Mn2Ni2Au (P4/mbm)

Mn2Ni2Au was derived from Ti2Ni2Au (P4/mbm) by replacing Ti by Mn.

Method
PBEsol: plane-wave DFT (our DFT code), gave the structure
HSE06: hybrid DFT (our DFT code), at the PBEsol geometry
SevenNet-l3i5: machine-learned potential, relaxed for itself
r2SCAN: meta-GGA DFT (VASP), at the PBEsol geometry

Computing times, on virtual CPUs of a shared Intel Xeon server
Method | k-points | One run
PBEsol (our DFT code) | 5×5×11 | 97 s on 1 CPU
OFR2 (VASP) | 5×5×11 | not given
r2SCAN (VASP) | 5×5×11 | not given
HISS (our DFT code) | 5×5×10 | 1.9 min on 12 CPUs
HSE06 (our DFT code) | 5×5×10 | 87 s on 12 CPUs
SevenNet-l3i5 | n/a | 1.1 s on 1 CPU
One run is the wall time to compute the 10-atom cell from scratch, at fixed geometry with those k-points, plus any analysis of its bands, orbitals and charges, which differs between methods.

The formation energy's elemental references include antiferromagnetic fcc Mn. HSE06 tends to make a metal's bands too wide and its moments too large, so a GGA is often nearer to measurement. The density of states is a broadened average over interpolated bands, and can be 20% or more from the value at the Fermi level itself. Bulk Mn2Ni2Au was computed with parallel spins. At its relaxed geometry under PBEsol, one antiparallel start ends within 15 meV per magnetic atom, so the true order is left open.

Structure
data_Mn2Ni2Au
_symmetry_space_group_name_H-M 'P4/mbm'
_symmetry_Int_Tables_number 127
_cell_length_a 6.806
_cell_length_b 6.806
_cell_length_c 2.747
_cell_angle_alpha 90
_cell_angle_beta 90
_cell_angle_gamma 90
loop_
_atom_site_label
_atom_site_fract_x
_atom_site_fract_y
_atom_site_fract_z
Mn1 0.3346 0.1654 0
Ni1 0.1292 0.3708 0.5
Au1 0 0 0.5

Stability
At 0 K, SevenNet-l3i5 finds it unstable, with imaginary vibration at the zone centre (down to 59i cm⁻¹). In PBEsol it is unstable against its elements.

Properties
Formation energy (eV/atom): PBEsol gives 0.071, SevenNet-l3i5 gives −0.024
Spin moment per atom (μB): PBEsol gives 1.51, HSE06 gives 1.82, r2SCAN gives 1.73
Volume per atom (Å³): PBEsol gives 12.73, SevenNet-l3i5 gives 13.59
Bulk modulus (GPa): SevenNet-l3i5 gives 93
Density of states at E_F (states/eV per atom): PBEsol gives 0.73, HSE06 gives 0.37, r2SCAN gives 0.52

It has no band gap in PBEsol, and the states at the Fermi level are mainly Mn d and Ni d. It has none in HISS or HSE06 either.